Relaxed structures: Ta4VMn5

Films of Ta4VMn5 with (101) faces were cut to different thicknesses. Each has the bulk's composition, and bare surfaces. Indices refer to the conventional cell of the ordered crystal (P4/mmm). On the cubic axes of the simpler crystal in which V and Ta aren't told apart, (101) is of the type {510}. The in-plane lattice was held at the bulk's, and all atoms relaxed.

The (101) surface of Ta4VMn5 (P4/mmm), 5.9 Å film, relaxed in r2SCAN:
20
Lattice="15.3414 0 0 0 3.0121 0 0 0 18.326" pbc="T T F"
Ta 8.769 0 6.733
Mn 0.71 1.506 6.713
Mn 4.064 1.506 7.129
Ta 11.773 0 7.346
V 14.768 0 7.758
Mn 7.272 1.506 7.767
Ta 2.309 0 8.035
Mn 10.091 1.506 8.375
Ta 5.305 0 8.606
Mn 13.013 1.506 8.876
Mn 0.555 1.506 9.45
Ta 8.262 0 9.72
Mn 3.476 1.506 9.951
Ta 11.258 0 10.291
V 14.14 0 10.568
Mn 6.295 1.506 10.559
Ta 1.795 0 10.98
Mn 9.504 1.506 11.197
Ta 4.799 0 11.593
Mn 12.857 1.506 11.613

The (101) surface of Ta4VMn5 (P4/mmm), 5.9 Å film, relaxed in PBEsol:
20
Lattice="15.2463 0 0 0 2.9932 0 0 0 18.326" pbc="T T F"
Ta 8.741 0 6.743
Mn 0.69 1.497 6.753
Mn 4.062 1.497 7.151
Ta 11.695 0 7.359
V 14.643 0 7.754
Mn 7.233 1.497 7.758
Ta 2.3 0 8.033
Mn 10.022 1.497 8.4
Ta 5.282 0 8.62
Mn 12.938 1.497 8.889
Mn 0.546 1.497 9.437
Ta 8.202 0 9.706
Mn 3.461 1.497 9.926
Ta 11.183 0 10.293
V 14.087 0 10.572
Mn 6.251 1.497 10.568
Ta 1.788 0 10.967
Mn 9.421 1.497 11.175
Ta 4.742 0 11.583
Mn 12.793 1.497 11.573

The (101) surface of Ta4VMn5 (P4/mmm), 5.9 Å film, relaxed in r2SCAN+rVV10:
20
Lattice="15.3002 0 0 0 3.0042 0 0 0 18.326" pbc="T T F"
Ta 8.748 0 6.732
Mn 0.71 1.502 6.714
Mn 4.057 1.502 7.129
Ta 11.741 0 7.344
V 14.724 0 7.76
Mn 7.25 1.502 7.767
Ta 2.302 0 8.038
Mn 10.063 1.502 8.379
Ta 5.292 0 8.611
Mn 12.979 1.502 8.879
Mn 0.552 1.502 9.447
Ta 8.239 0 9.715
Mn 3.468 1.502 9.947
Ta 11.229 0 10.288
V 14.107 0 10.566
Mn 6.281 1.502 10.559
Ta 1.79 0 10.982
Mn 9.474 1.502 11.197
Ta 4.783 0 11.594
Mn 12.821 1.502 11.612

The (101) surface of Ta4VMn5 (P4/mmm), 8.8 Å film, relaxed in r2SCAN:
30
Lattice="15.3414 0 0 0 3.0121 0 0 0 21.261" pbc="T T F"
Ta 8.779 0 6.609
Mn 0.753 1.506 6.758
Mn 4.093 1.506 7.196
Ta 11.819 0 7.262
Mn 7.271 1.506 7.689
V 14.773 0 7.792
Ta 2.317 0 8.126
Mn 10.097 1.506 8.277
Ta 5.309 0 8.697
Mn 13.003 1.506 8.89
Ta 8.267 0 9.544
Mn 0.463 1.506 9.46
Mn 3.502 1.506 9.993
Ta 11.261 0 10.149
V 14.159 0 10.63
Mn 6.488 1.506 10.63
Ta 1.715 0 11.112
Mn 9.474 1.506 11.268
Ta 4.709 0 11.717
Mn 12.513 1.506 11.801
Mn 15.314 1.506 12.371
Ta 7.667 0 12.564
Mn 2.879 1.506 12.984
Ta 10.659 0 13.135
V 13.545 0 13.469
Mn 5.705 1.506 13.572
Ta 1.157 0 13.999
Mn 8.883 1.506 14.065
Mn 12.223 1.506 14.503
Ta 4.197 0 14.652

The (101) surface of Ta4VMn5 (P4/mmm), 8.8 Å film, relaxed in PBEsol:
30
Lattice="15.2463 0 0 0 2.9932 0 0 0 21.261" pbc="T T F"
Ta 8.754 0 6.643
Mn 0.735 1.497 6.796
Mn 4.086 1.497 7.23
Ta 11.758 0 7.279
Mn 7.232 1.497 7.697
V 14.656 0 7.797
Ta 2.305 0 8.132
Mn 10.034 1.497 8.309
Ta 5.292 0 8.714
Mn 12.927 1.497 8.918
Mn 0.455 1.497 9.453
Ta 8.225 0 9.552
Mn 3.488 1.497 9.981
Ta 11.193 0 10.167
V 14.071 0 10.63
Mn 6.448 1.497 10.63
Ta 1.703 0 11.094
Mn 9.408 1.497 11.28
Ta 4.671 0 11.709
Mn 12.441 1.497 11.808
Mn 15.215 1.497 12.343
Ta 7.604 0 12.547
Mn 2.861 1.497 12.952
Ta 10.591 0 13.129
V 13.486 0 13.464
Mn 5.664 1.497 13.564
Ta 1.138 0 13.982
Mn 8.81 1.497 14.031
Mn 12.161 1.497 14.465
Ta 4.142 0 14.618

The (101) surface of Ta4VMn5 (P4/mmm), 8.8 Å film, relaxed in r2SCAN+rVV10:
30
Lattice="15.3002 0 0 0 3.0042 0 0 0 21.261" pbc="T T F"
Ta 8.757 0 6.614
Mn 0.752 1.502 6.761
Mn 4.088 1.502 7.197
Ta 11.789 0 7.262
Mn 7.248 1.502 7.695
V 14.73 0 7.797
Ta 2.311 0 8.13
Mn 10.069 1.502 8.284
Ta 5.297 0 8.704
Mn 12.97 1.502 8.895
Ta 8.246 0 9.545
Mn 0.464 1.502 9.46
Mn 3.493 1.502 9.993
Ta 11.231 0 10.15
V 14.121 0 10.63
Mn 6.471 1.502 10.63
Ta 1.711 0 11.111
Mn 9.449 1.502 11.268
Ta 4.695 0 11.716
Mn 12.478 1.502 11.801
Mn 15.272 1.502 12.366
Ta 7.645 0 12.557
Mn 2.872 1.502 12.977
Ta 10.63 0 13.131
V 13.512 0 13.464
Mn 5.694 1.502 13.566
Ta 1.152 0 13.999
Mn 8.853 1.502 14.064
Mn 12.189 1.502 14.5
Ta 4.184 0 14.647

The (101) surface of Ta4VMn5 (P4/mmm), 11.7 Å film, relaxed in r2SCAN:
40
Lattice="15.3414 0 0 0 3.0121 0 0 0 24.196" pbc="T T F"
Ta 8.788 0 6.56
Mn 0.76 1.506 6.785
Ta 11.836 0 7.231
Mn 4.09 1.506 7.199
Mn 7.27 1.506 7.646
V 14.777 0 7.82
Ta 2.316 0 8.151
Mn 10.101 1.506 8.238
Ta 5.304 0 8.701
Mn 13.004 1.506 8.885
Ta 8.273 0 9.48
Mn 0.453 1.506 9.484
Mn 3.503 1.506 10.003
Ta 11.269 0 10.107
Mn 6.495 1.506 10.615
V 14.149 0 10.669
Ta 1.718 0 11.148
Mn 9.474 1.506 11.242
Ta 4.712 0 11.737
Mn 12.481 1.506 11.838
Mn 15.245 1.506 12.358
Ta 7.673 0 12.459
Ta 10.667 0 13.048
Mn 2.911 1.506 12.954
V 13.578 0 13.527
Mn 5.89 1.506 13.581
Ta 1.116 0 14.089
Mn 8.881 1.506 14.193
Ta 4.112 0 14.716
Mn 11.932 1.506 14.712
Mn 14.723 1.506 15.311
Ta 7.081 0 15.495
Ta 10.069 0 16.045
Mn 2.283 1.506 15.958
V 12.95 0 16.376
Mn 5.115 1.506 16.55
Ta 0.549 0 16.965
Mn 8.295 1.506 16.997
Mn 11.625 1.506 17.411
Ta 3.597 0 17.636

The (101) surface of Ta4VMn5 (P4/mmm), 11.7 Å film, relaxed in PBEsol:
40
Lattice="15.2463 0 0 0 2.9932 0 0 0 24.196" pbc="T T F"
Ta 8.753 0 6.598
Mn 0.739 1.497 6.837
Mn 4.08 1.497 7.245
Ta 11.762 0 7.255
Mn 7.231 1.497 7.662
V 14.656 0 7.834
Ta 2.304 0 8.166
Mn 10.037 1.497 8.277
Ta 5.289 0 8.726
Mn 12.925 1.497 8.92
Ta 8.231 0 9.501
Mn 0.442 1.497 9.49
Mn 3.491 1.497 10.002
Ta 11.2 0 10.129
Mn 6.454 1.497 10.623
V 14.055 0 10.678
Ta 1.704 0 11.137
Mn 9.412 1.497 11.261
Ta 4.682 0 11.735
Mn 12.405 1.497 11.852
Mn 15.149 1.497 12.344
Ta 7.626 0 12.461
Mn 2.896 1.497 12.935
Ta 10.604 0 13.059
V 13.5 0 13.518
Mn 5.854 1.497 13.573
Ta 1.108 0 14.067
Mn 8.817 1.497 14.194
Ta 4.077 0 14.695
Mn 11.866 1.497 14.706
Mn 14.63 1.497 15.276
Ta 7.019 0 15.47
Mn 2.271 1.497 15.919
Ta 10.004 0 16.03
V 12.898 0 16.362
Mn 5.077 1.497 16.534
Ta 0.546 0 16.941
Mn 8.228 1.497 16.951
Mn 11.569 1.497 17.359
Ta 3.555 0 17.598

The (101) surface of Ta4VMn5 (P4/mmm), 11.7 Å film, relaxed in r2SCAN+rVV10:
40
Lattice="15.3002 0 0 0 3.0042 0 0 0 24.196" pbc="T T F"
Ta 8.765 0 6.569
Mn 0.758 1.502 6.792
Ta 11.805 0 7.233
Mn 4.082 1.502 7.204
Mn 7.246 1.502 7.656
V 14.733 0 7.828
Ta 2.309 0 8.159
Mn 10.073 1.502 8.248
Ta 5.29 0 8.71
Mn 12.97 1.502 8.893
Ta 8.251 0 9.485
Mn 0.452 1.502 9.488
Mn 3.494 1.502 10.007
Ta 11.238 0 10.11
Mn 6.477 1.502 10.618
V 14.11 0 10.671
Ta 1.713 0 11.15
Mn 9.449 1.502 11.244
Ta 4.699 0 11.739
Mn 12.447 1.502 11.838
Mn 15.205 1.502 12.358
Ta 7.653 0 12.457
Ta 10.639 0 13.046
Mn 2.903 1.502 12.952
V 13.542 0 13.525
Mn 5.875 1.502 13.578
Ta 1.113 0 14.086
Mn 8.858 1.502 14.189
Ta 4.1 0 14.711
Mn 11.899 1.502 14.708
Mn 14.682 1.502 15.303
Ta 7.061 0 15.486
Mn 2.279 1.502 15.948
Ta 10.043 0 16.037
V 12.919 0 16.368
Mn 5.106 1.502 16.54
Ta 0.547 0 16.963
Mn 8.269 1.502 16.992
Mn 11.593 1.502 17.404
Ta 3.586 0 17.627
